Relaxed structures: Sn3SSe5

In Sn3SSe5, one Se atom in 20 (site 5 of 5) was replaced by P or As. All runs used one cell of 36 atoms, in which the atoms and the lattice relaxed.

Sn3SSe5 (P3m1), relaxed in PBE+D3(BJ) (VASP):
{"group": "P3m1", "cell": {"a": 3.811, "c": 18.121}, "sites": [["S", "1c", "2/3", "1/3", 0.5817], ["Se", "1b", "1/3", "2/3", 0.0875], ["Se", "1b", "1/3", "2/3", 0.4252], ["Se", "1b", "1/3", "2/3", 0.749], ["Se", "1c", "2/3", "1/3", 0.2485], ["Se", "1c", "2/3", "1/3", 0.9107], ["Sn", "1a", 0, 0, 0.337], ["Sn", "1a", 0, 0, 0.6611], ["Sn", "1a", 0, 0, 0.9992]]}

P substituting for Se (site 5 of 5) in Sn3SSe5 (P3m1), 1 in 20, spin-polarized, relaxed in PBE+D3(BJ) (VASP):
{"group": "P3m1", "cell": {"a": 7.652, "c": 17.653}, "sites": [["P", "1a", 0, 0, 0.2464], ["S", "1a", 0, 0, 0.5784], ["S", "3d", 0.5005, 0.0011, 0.5779], ["Se", "1a", 0, 0, 0.9147], ["Se", "1c", "2/3", "1/3", 0.0959], ["Se", "1c", "2/3", "1/3", 0.4159], ["Se", "1c", "2/3", "1/3", 0.7497], ["Se", "3d", 0.0051, 0.5026, 0.9173], ["Se", "3d", 0.007, 0.5035, 0.2405], ["Se", "3d", 0.1622, 0.3244, 0.0985], ["Se", "3d", 0.1661, 0.3323, 0.4222], ["Se", "3d", 0.1672, 0.3344, 0.749], ["Sn", "1b", "1/3", "2/3", 0.0113], ["Sn", "1b", "1/3", "2/3", 0.335], ["Sn", "1b", "1/3", "2/3", 0.6585], ["Sn", "3d", 0.3287, 0.1644, 0.3277], ["Sn", "3d", 0.3328, 0.1664, 0.0057], ["Sn", "3d", 0.3332, 0.1666, 0.6593]]}

As substituting for Se (site 5 of 5) in Sn3SSe5 (P3m1), 1 in 20, spin-polarized, relaxed in PBE+D3(BJ) (VASP):
{"group": "P3m1", "cell": {"a": 7.598, "c": 18.196}, "sites": [["As", "1a", 0, 0, 0.242], ["S", "1a", 0, 0, 0.5823], ["S", "3d", 0.5004, 0.0008, 0.5823], ["Se", "1a", 0, 0, 0.9117], ["Se", "1c", "2/3", "1/3", 0.0883], ["Se", "1c", "2/3", "1/3", 0.4212], ["Se", "1c", "2/3", "1/3", 0.7496], ["Se", "3d", 0.0003, 0.5001, 0.9119], ["Se", "3d", 0.001, 0.5005, 0.2465], ["Se", "3d", 0.1663, 0.3327, 0.0888], ["Se", "3d", 0.1669, 0.3339, 0.7493], ["Se", "3d", 0.1696, 0.3391, 0.4262], ["Sn", "1b", "1/3", "2/3", 0.0003], ["Sn", "1b", "1/3", "2/3", 0.335], ["Sn", "1b", "1/3", "2/3", 0.6612], ["Sn", "3d", 0.3265, 0.1632, 0.3361], ["Sn", "3d", 0.3333, 0.1666, 0.0001], ["Sn", "3d", 0.3335, 0.1667, 0.6617]]}
